Relaxed structures: Ti3PtSi4

One point defect at a time was put into Ti3PtSi4: Ti vacancy (site 1 of 3); Ti-on-Pt antisite. The perfect cell has 32 atoms. Its lattice was held, and the atoms relaxed.

A neutral Ti vacancy (site 1 of 3) in Ti3PtSi4 (Pm), 32-atom cell, relaxed in r2SCAN:
31
Lattice="-4.8521 0 -6.4079 4.9826 0 -6.5071 4.9173 -7.4238 -0.0496" pbc="T T T"
Ti 0.679 -1.854 -11.733
Ti 3.256 -3.782 -10.888
Si 0.828 -3.712 -9.888
Si 0.951 0 -9.924
Si 4.323 -5.592 -9.375
Si -0.595 -1.831 -9.325
Pt 1.98 -5.578 -8.731
Pt 6.874 -5.561 -8.683
Pt 1.956 -1.863 -8.634
Ti 4.299 -3.666 -7.657
Ti -0.618 -3.758 -7.608
Ti -0.614 0 -7.554
Si 6.749 -3.663 -6.872
Si 1.832 -3.761 -6.822
Si 1.799 0 -6.792
Si -3.059 0 -6.736
Si 8.126 -5.575 -6.26
Si 3.208 -1.848 -6.21
Si 3.218 -5.611 -6.056
Si -1.699 -1.813 -6.006
Ti 0.614 -5.57 -5.275
Ti 5.601 -5.517 -5.304
Ti 0.683 -1.906 -5.254
Ti 3.165 0 -4.453
Ti 3.191 -3.642 -4.43
Si 0.677 0 -3.48
Si 0.763 -3.712 -3.43
Si 4.15 -5.634 -3.071
Si -0.768 -1.79 -3.021
Pt 1.915 -1.846 -2.274
Ti -0.653 0 -1.126

A neutral Ti vacancy (site 1 of 3) in Ti3PtSi4 (Pm), 32-atom cell, relaxed in PBEsol:
31
Lattice="-4.8324 0 -6.2676 5.0097 0 -6.4004 4.921 -7.4303 -0.0664" pbc="T T T"
Ti 0.735 -1.861 -11.522
Ti 3.29 -3.789 -10.674
Si 1.013 0 -9.758
Si 0.861 -3.723 -9.706
Si 4.358 -5.602 -9.212
Si -0.563 -1.829 -9.146
Pt 2.012 -5.584 -8.552
Pt 6.907 -5.56 -8.53
Pt 1.986 -1.871 -8.464
Ti -0.603 -3.759 -7.46
Ti 4.318 -3.672 -7.526
Ti -0.596 0 -7.401
Si 6.774 -3.655 -6.768
Si 1.853 -3.775 -6.702
Si 1.821 0 -6.673
Si -3.048 0 -6.588
Si 8.163 -5.582 -6.166
Si 3.242 -1.848 -6.1
Si 3.25 -5.628 -5.921
Si -1.671 -1.802 -5.854
Ti 0.647 -5.57 -5.188
Ti 5.643 -5.521 -5.249
Ti 0.722 -1.91 -5.182
Ti 3.186 0 -4.359
Ti 3.202 -3.641 -4.34
Si 0.772 -3.707 -3.372
Si 0.7 0 -3.435
Si 4.143 -5.652 -3.053
Si -0.778 -1.778 -2.987
Pt 1.923 -1.846 -2.218
Ti -0.653 0 -1.105

A neutral Ti-on-Pt antisite in Ti3PtSi4 (Pm), 32-atom cell, relaxed in r2SCAN:
32
Lattice="-4.8521 0 -6.4079 4.9826 0 -6.5071 4.9173 -7.4238 -0.0496" pbc="T T T"
Ti 0.734 -1.87 -11.709
Ti 3.221 -3.693 -10.873
Si 5.734 -7.398 -9.996
Si 0.831 -3.736 -9.914
Si 4.301 -5.568 -9.441
Si -0.596 -1.871 -9.361
Pt 1.975 -1.847 -8.75
Pt 1.945 -5.568 -8.564
Ti 6.819 -5.568 -8.586
Ti -0.604 -3.743 -7.58
Ti 4.335 -3.705 -7.648
Ti -0.582 -0.007 -7.598
Si 1.82 -3.681 -6.802
Si 6.72 -3.696 -6.824
Si -3.098 -0.031 -6.752
Si 1.803 -0.015 -6.775
Si 3.218 -5.568 -6.204
Si 8.104 -5.568 -6.221
Si 3.252 -1.852 -6.186
Si -1.666 -1.859 -6.136
Ti 0.642 -5.568 -5.272
Ti 5.574 -5.568 -5.342
Ti 0.669 -1.842 -5.252
Ti 3.169 -7.411 -4.441
Ti 3.169 -3.724 -4.441
Ti 3.156 -0.018 -4.416
Si 5.683 -7.4 -3.506
Si 0.751 -3.738 -3.489
Si 4.193 -5.568 -2.987
Si -0.662 -1.841 -2.904
Pt 1.91 -1.865 -2.292
Ti 4.248 -7.392 -1.172

A neutral Ti-on-Pt antisite in Ti3PtSi4 (Pm), 32-atom cell, relaxed in PBEsol:
32
Lattice="-4.8324 0 -6.2676 5.0097 0 -6.4004 4.921 -7.4303 -0.0664" pbc="T T T"
Ti 0.788 -1.874 -11.51
Ti 3.262 -3.684 -10.66
Si 5.788 -7.411 -9.827
Si 0.867 -3.74 -9.734
Si 4.343 -5.573 -9.288
Si -0.559 -1.873 -9.175
Ti 6.846 -5.573 -8.451
Pt 2.017 -1.871 -8.546
Pt 1.98 -5.573 -8.415
Ti 4.359 -7.429 -7.518
Ti 4.359 -3.717 -7.518
Ti -0.594 -3.758 -7.429
Si 1.833 -3.693 -6.679
Si 6.742 -3.708 -6.728
Si 1.821 -0.007 -6.661
Si -3.088 -0.022 -6.612
Si 3.252 -5.573 -6.082
Si 8.135 -5.573 -6.118
Si 3.277 -1.852 -6.088
Si -1.644 -1.863 -6.022
Ti 5.614 -5.573 -5.271
Ti 0.676 -5.573 -5.195
Ti 0.699 -1.841 -5.176
Ti 3.185 -3.705 -4.36
Ti -1.736 -0.01 -4.294
Ti 3.174 -0.031 -4.326
Si 5.699 -7.405 -3.466
Si 0.778 -3.735 -3.427
Si 4.182 -5.573 -2.959
Si -0.648 -1.842 -2.841
Pt 1.929 -1.844 -2.212
Ti 4.238 -7.388 -1.162
